Relaxed structures: TiPt12In3

One point defect at a time was put into TiPt12In3: In vacancy (site 2 of 2); Pt vacancy (site 3 of 5). The perfect cell has 32 atoms. Its lattice was held, and the atoms relaxed.

TiPt12In3 (P4/mmm), relaxed in r2SCAN (VASP):
{"group": "P4/mmm", "cell": {"a": 3.995, "c": 15.972}, "sites": [["In", "1b", 0, 0, 0.5], ["In", "2g", 0, 0, 0.2483], ["Pt", "1c", 0.5, 0.5, 0], ["Pt", "1d", 0.5, 0.5, 0.5], ["Pt", "2h", 0.5, 0.5, 0.2455], ["Pt", "4i", 0, 0.5, 0.1174], ["Pt", "4i", 0, 0.5, 0.3734], ["Ti", "1a", 0, 0, 0]]}

TiPt12In3 (P4/mmm), relaxed in PBEsol (VASP):
{"group": "P4/mmm", "cell": {"a": 3.968, "c": 15.873}, "sites": [["In", "1b", 0, 0, 0.5], ["In", "2g", 0, 0, 0.2482], ["Pt", "1c", 0.5, 0.5, 0], ["Pt", "1d", 0.5, 0.5, 0.5], ["Pt", "2h", 0.5, 0.5, 0.2455], ["Pt", "4i", 0, 0.5, 0.1174], ["Pt", "4i", 0, 0.5, 0.3734], ["Ti", "1a", 0, 0, 0]]}

A neutral In vacancy (site 2 of 2) in TiPt12In3 (P4/mmm), 32-atom cell, relaxed in r2SCAN (VASP):
{"group": "I4mm", "cell": {"a": 5.65, "c": 31.943}, "sites": [["In", "2a", 0, 0, 0.2485], ["In", "2a", 0, 0, 0.3756], ["In", "2a", 0, 0, 0.6242], ["In", "2a", 0, 0, 0.7461], ["In", "2a", 0, 0, 0.8759], ["Pt", "4b", 0, 0.5, 0.0018], ["Pt", "4b", 0, 0.5, 0.123], ["Pt", "4b", 0, 0.5, 0.2484], ["Pt", "4b", 0, 0.5, 0.3774], ["Pt", "8c", 0.2443, 0.2443, 0.1836], ["Pt", "8c", 0.2464, 0.2464, 0.0614], ["Pt", "8c", 0.2492, 0.2492, 0.8122], ["Pt", "8c", 0.2496, 0.2496, 0.4426], ["Ti", "2a", 0, 0, 0.002], ["Ti", "2a", 0, 0, 0.5033]]}

A neutral In vacancy (site 2 of 2) in TiPt12In3 (P4/mmm), 32-atom cell, relaxed in PBEsol (VASP):
{"group": "I4mm", "cell": {"a": 5.612, "c": 31.745}, "sites": [["In", "2a", 0, 0, 0.2484], ["In", "2a", 0, 0, 0.3756], ["In", "2a", 0, 0, 0.6241], ["In", "2a", 0, 0, 0.7459], ["In", "2a", 0, 0, 0.876], ["Pt", "4b", 0, 0.5, 0.0018], ["Pt", "4b", 0, 0.5, 0.123], ["Pt", "4b", 0, 0.5, 0.2484], ["Pt", "4b", 0, 0.5, 0.3774], ["Pt", "8c", 0.244, 0.244, 0.1835], ["Pt", "8c", 0.2462, 0.2462, 0.0615], ["Pt", "8c", 0.2491, 0.2491, 0.8122], ["Pt", "8c", 0.2495, 0.2495, 0.4426], ["Ti", "2a", 0, 0, 0.0021], ["Ti", "2a", 0, 0, 0.5034]]}

A neutral Pt vacancy (site 3 of 5) in TiPt12In3 (P4/mmm), 32-atom cell, relaxed in r2SCAN (VASP):
{"group": "I4mm", "cell": {"a": 5.65, "c": 31.943}, "sites": [["In", "4b", 0, 0.5, 0.1241], ["In", "4b", 0, 0.5, 0.2495], ["In", "4b", 0, 0.5, 0.3759], ["Pt", "2a", 0, 0, 0.0009], ["Pt", "2a", 0, 0, 0.2491], ["Pt", "2a", 0, 0, 0.377], ["Pt", "2a", 0, 0, 0.4995], ["Pt", "2a", 0, 0, 0.623], ["Pt", "2a", 0, 0, 0.7506], ["Pt", "2a", 0, 0, 0.8774], ["Pt", "8c", 0.2481, 0.2481, 0.186], ["Pt", "8c", 0.2497, 0.2497, 0.3132], ["Pt", "8c", 0.2498, 0.2498, 0.9414], ["Pt", "8c", 0.2499, 0.2499, 0.5592], ["Ti", "4b", 0, 0.5, 0.0008]]}

A neutral Pt vacancy (site 3 of 5) in TiPt12In3 (P4/mmm), 32-atom cell, relaxed in PBEsol (VASP):
{"group": "I4mm", "cell": {"a": 5.612, "c": 31.745}, "sites": [["In", "4b", 0, 0.5, 0.1241], ["In", "4b", 0, 0.5, 0.2495], ["In", "4b", 0, 0.5, 0.376], ["Pt", "2a", 0, 0, 0.001], ["Pt", "2a", 0, 0, 0.2491], ["Pt", "2a", 0, 0, 0.377], ["Pt", "2a", 0, 0, 0.4996], ["Pt", "2a", 0, 0, 0.6231], ["Pt", "2a", 0, 0, 0.7504], ["Pt", "2a", 0, 0, 0.8774], ["Pt", "8c", 0.2481, 0.2481, 0.1861], ["Pt", "8c", 0.2497, 0.2497, 0.9414], ["Pt", "8c", 0.2497, 0.2497, 0.3132], ["Pt", "8c", 0.2498, 0.2498, 0.5592], ["Ti", "4b", 0, 0.5, 0.0008]]}
